Relaxed structures: Cu2MnGeSe4

In Cu2MnGeSe4, every Mn atom was replaced by Cr or Fe. Each began in the structure of Cu2MnGeSe4, and the atoms and the lattice relaxed within its symmetry.

Cu2MnGeSe4 (Pmn21), spin-polarized, relaxed in PBEsol (VASP):
{"group": "Pmn2_1", "cell": {"a": 7.9, "b": 6.763, "c": 6.495}, "sites": [["Cu", "4b", 0.2491, 0.8266, 0.9999], ["Ge", "2a", 0, 0.3304, 0.0074], ["Mn", "2a", 0, 0.659, 0.5066], ["Se", "2a", 0, 0.3157, 0.6348], ["Se", "2a", 0, 0.6681, 0.1245], ["Se", "4b", 0.2461, 0.157, 0.1341]]}

Cu2CrGeSe4 (Pmn21), spin-polarized, relaxed in PBEsol (VASP):
{"group": "Pmn2_1", "cell": {"a": 7.883, "b": 6.691, "c": 6.551}, "sites": [["Cr", "2a", 0, 0.663, 0.4992], ["Cu", "4b", 0.2478, 0.1708, 0.5005], ["Ge", "2a", 0, 0.331, 0.0069], ["Se", "2a", 0, 0.3222, 0.6341], ["Se", "2a", 0, 0.6744, 0.1241], ["Se", "4b", 0.2499, 0.8396, 0.6379]]}
